Relaxed structures: BiTe

In BiTe, one Bi atom in 18 (site 1 of 3) was replaced by As or Sb. All runs used one cell of 36 atoms, in which the atoms and the lattice relaxed.

As substituting for Bi (site 1 of 3) in BiTe (P-3m1), 1 in 18, relaxed in PBE+D3(BJ) (VASP):
{"group": "P31m", "cell": {"a": 7.616, "c": 23.836}, "sites": [["As", "1a", 0, 0, 0.7043], ["Bi", "1a", 0, 0, 0.4701], ["Bi", "2b", "1/3", "2/3", 0.4659], ["Bi", "2b", "1/3", "2/3", 0.7097], ["Bi", "3c", 0, 0.3336, 0.2923], ["Bi", "3c", 0, 0.3399, 0.5388], ["Bi", "3c", 0, 0.6617, 0.8722], ["Bi", "3c", 0, 0.6666, 0.1236], ["Te", "1a", 0, 0, 0.2087], ["Te", "1a", 0, 0, 0.9433], ["Te", "2b", "1/3", "2/3", 0.2087], ["Te", "2b", "1/3", "2/3", 0.9456], ["Te", "3c", 0, 0.3218, 0.7876], ["Te", "3c", 0, 0.3329, 0.0513], ["Te", "3c", 0, 0.6672, 0.3657], ["Te", "3c", 0, 0.6894, 0.6398]]}

Sb substituting for Bi (site 1 of 3) in BiTe (P-3m1), 1 in 18, relaxed in PBE+D3(BJ) (VASP):
{"group": "P31m", "cell": {"a": 7.641, "c": 23.885}, "sites": [["Bi", "1a", 0, 0, 0.4663], ["Bi", "2b", "1/3", "2/3", 0.465], ["Bi", "2b", "1/3", "2/3", 0.7088], ["Bi", "3c", 0, 0.3334, 0.2918], ["Bi", "3c", 0, 0.3356, 0.5365], ["Bi", "3c", 0, 0.6649, 0.8744], ["Bi", "3c", 0, 0.6666, 0.1242], ["Sb", "1a", 0, 0, 0.7079], ["Te", "1a", 0, 0, 0.2086], ["Te", "1a", 0, 0, 0.9459], ["Te", "2b", "1/3", "2/3", 0.2086], ["Te", "2b", "1/3", "2/3", 0.9468], ["Te", "3c", 0, 0.3299, 0.7903], ["Te", "3c", 0, 0.3332, 0.0522], ["Te", "3c", 0, 0.6668, 0.3646], ["Te", "3c", 0, 0.6742, 0.637]]}
